Relaxed structures: Ba2NdRuO6

In Ba2NdRuO6, every Ba atom was replaced by Ca or Sr. Each began in the structure of Ba2NdRuO6, and the atoms and the lattice relaxed within its symmetry.

Ba2NdRuO6 (Fm-3m), spin-polarized, relaxed in SOGGA11 (VASP) (doubtful):
{"group": "Fm-3m", "cell": {"a": 8.382}, "sites": [["Ba", "8c", 0.25, 0.25, 0.25], ["Nd", "4a", 0, 0, 0], ["O", "24e", 0, 0, 0.2633], ["Ru", "4b", 0, 0, 0.5]]}

Ca2NdRuO6 (Fm-3m), spin-polarized, unstable to distortion according to a learned potential, relaxed in PBEsol (our DFT code) (doubtful):
{"group": "Fm-3m", "cell": {"a": 8.131}, "sites": [["Ca", "8c", 0.25, 0.25, 0.25], ["Nd", "4a", 0, 0, 0], ["O", "24e", 0, 0, 0.2628], ["Ru", "4b", 0, 0, 0.5]]}

Ca2NdRuO6 (Fm-3m), spin-polarized, unstable to distortion according to a learned potential, relaxed in SOGGA11 (VASP) (doubtful):
{"group": "Fm-3m", "cell": {"a": 8.19}, "sites": [["Ca", "8c", 0.25, 0.25, 0.25], ["Nd", "4a", 0, 0, 0], ["O", "24e", 0, 0, 0.2626], ["Ru", "4b", 0, 0, 0.5]]}

Sr2NdRuO6 (Fm-3m), spin-polarized, unstable to distortion according to a learned potential, relaxed in SOGGA11 (VASP) (doubtful):
{"group": "Fm-3m", "cell": {"a": 8.284}, "sites": [["Nd", "4a", 0, 0, 0], ["O", "24e", 0, 0, 0.2626], ["Ru", "4b", 0, 0, 0.5], ["Sr", "8c", 0.25, 0.25, 0.25]]}

Sr2NdRuO6 (Fm-3m), spin-polarized, unstable to distortion according to a learned potential, relaxed in r2SCAN (VASP) (doubtful):
{"group": "Fm-3m", "cell": {"a": 8.348}, "sites": [["Nd", "4a", 0, 0, 0], ["O", "24e", 0, 0, 0.2674], ["Ru", "4b", 0, 0, 0.5], ["Sr", "8c", 0.25, 0.25, 0.25]]}

Ca2NdRuO6 (Fm-3m), held on the lattice of Ba2NdRuO6, spin-polarized, relaxed in PBEsol (VASP) (doubtful):
{"group": "Fm-3m", "cell": {"a": 8.326}, "sites": [["Ca", "8c", 0.25, 0.25, 0.25], ["Nd", "4a", 0, 0, 0], ["O", "24e", 0, 0, 0.2641], ["Ru", "4b", 0, 0, 0.5]]}

Ca2NdRuO6 (Fm-3m), held on the lattice of Ba2NdRuO6, spin-polarized, relaxed in SOGGA11 (VASP) (doubtful):
{"group": "Fm-3m", "cell": {"a": 8.382}, "sites": [["Ca", "8c", 0.25, 0.25, 0.25], ["Nd", "4a", 0, 0, 0], ["O", "24e", 0, 0, 0.2641], ["Ru", "4b", 0, 0, 0.5]]}

Ca2NdRuO6 (Fm-3m), held on the lattice of Ba2NdRuO6, spin-polarized, relaxed in r2SCAN (VASP) (doubtful):
{"group": "Fm-3m", "cell": {"a": 8.385}, "sites": [["Ca", "8c", 0.25, 0.25, 0.25], ["Nd", "4a", 0, 0, 0], ["O", "24e", 0, 0, 0.2678], ["Ru", "4b", 0, 0, 0.5]]}
